Relaxed structures: Zr4Co7Ge6

A uniaxial stress strained Zr4Co7Ge6 along [110]. Positive strain is tensile. Indices refer to the conventional cell of the ordered crystal (Im-3m). The atoms and the rest of the lattice relaxed, so that the only stress is the imposed one.

Zr4Co7Ge6 (Im-3m), -0.5% uniaxial strain along [110], relaxed in PBE (VASP):
{"group": "Fmmm", "cell": {"a": 7.895, "b": 11.091, "c": 11.154}, "sites": [["Co", "4a", 0, 0, 0], ["Co", "8f", 0.25, 0.25, 0.25], ["Co", "16m", 0, 0.1249, 0.3749], ["Ge", "8g", 0.1811, 0, 0.5], ["Ge", "16m", 0, 0.1593, 0.1593], ["Zr", "8d", 0.25, 0, 0.25], ["Zr", "8e", 0.25, 0.25, 0]]}

Zr4Co7Ge6 (Im-3m), +0.5% uniaxial strain along [110], relaxed in PBE (VASP):
{"group": "Fmmm", "cell": {"a": 7.869, "b": 11.139, "c": 11.203}, "sites": [["Co", "4a", 0, 0, 0], ["Co", "8f", 0.25, 0.25, 0.25], ["Co", "16m", 0, 0.1249, 0.3749], ["Ge", "8g", 0.1812, 0, 0.5], ["Ge", "16m", 0, 0.1595, 0.1595], ["Zr", "8d", 0.25, 0, 0.25], ["Zr", "8e", 0.25, 0.25, 0]]}

Zr4Co7Ge6 (Im-3m), +1% uniaxial strain along [110], relaxed in PBE (VASP):
{"group": "Fmmm", "cell": {"a": 7.856, "b": 11.132, "c": 11.258}, "sites": [["Co", "4a", 0, 0, 0], ["Co", "8f", 0.25, 0.25, 0.25], ["Co", "16m", 0, 0.1248, 0.3748], ["Ge", "8g", 0.1813, 0, 0.5], ["Ge", "16m", 0, 0.1596, 0.1595], ["Zr", "8d", 0.25, 0, 0.25], ["Zr", "8e", 0.25, 0.25, 0]]}

Zr4Co7Ge6 (Im-3m), +1% uniaxial strain along [110], other dimensions held, relaxed in PBE (VASP):
{"group": "Fmmm", "cell": {"a": 7.882, "b": 11.147, "c": 11.258}, "sites": [["Co", "4a", 0, 0, 0], ["Co", "8f", 0.25, 0.25, 0.25], ["Co", "16m", 0, 0.1249, 0.3749], ["Ge", "8g", 0.181, 0, 0.5], ["Ge", "16m", 0, 0.1597, 0.1596], ["Zr", "8d", 0.25, 0, 0.25], ["Zr", "8e", 0.25, 0.25, 0]]}
